Relaxed structures: ScMnCo

In ScMnCo, every Sc atom was replaced by Ti, Lu or Hf. Each began in the structure of ScMnCo, and the atoms and the lattice relaxed within its symmetry.

LuMnCo (Imma), held on the lattice of ScMnCo, spin-polarized, relaxed in PBEsol:
{"group": "Imma", "cell": {"a": 4.552, "b": 4.991, "c": 6.967}, "sites": [["Co", "4b", 0, 0, 0.5], ["Lu", "4e", 0, 0.25, 0.1222], ["Mn", "4d", 0.25, 0.25, 0.75]]}
